Relaxed structures: H3CdSBr3

In H3CdSBr3, a fraction x of the S atoms was replaced by Se. Every composition used one cell of 16 atoms with 2 of these sites, and the atoms and the lattice relaxed.

H3CdSBr3 (P1), relaxed in rev-vdW-DF2 (Quantum ESPRESSO):
16
Lattice="4.2546 6.2729 1.0417 4.7609 -6.0826 -0.7026 -4.2288 1.4082 -6.5914" pbc="T T T"
H 2.004 -2.845 -4.169
Br -0.006 1.769 -3.952
Br 4.502 1.864 -3.783
S 2.245 -1.571 -3.661
H 1.751 3.333 -3.297
S 1.992 4.607 -2.789
H 3.197 -1.982 -2.705
H 1.237 -1.745 -2.678
H 5.745 -1.65 -2.508
H 2.944 4.196 -1.833
Br 2.125 0.967 -1.142
Br 6.632 1.062 -0.973
Br 4.453 -2.322 -0.869
Br 4.2 3.855 0.003
Cd 4.353 0.164 0.096
Cd 8.861 0.259 0.266

H3CdSeBr3 (P1), relaxed in rev-vdW-DF2 (Quantum ESPRESSO):
16
Lattice="4.2081 6.3431 1.1102 4.7755 -6.1968 -0.7528 -4.2331 1.386 -6.5903" pbc="T T T"
H 1.805 -2.943 -4.319
Br 0.037 1.675 -3.905
Se 2.24 -1.569 -3.78
Br 4.529 1.748 -3.726
H 1.522 3.327 -3.387
H 3.252 -2.151 -2.801
Se 1.957 4.701 -2.848
H 1.204 -1.736 -2.635
H 5.696 -1.663 -2.456
H 2.968 4.119 -1.869
Br 2.149 1.018 -1.048
Br 6.641 1.091 -0.87
Br 4.495 -2.372 -0.772
Cd 4.363 0.119 0.126
Br 4.212 3.898 0.16
Cd 8.855 0.192 0.305
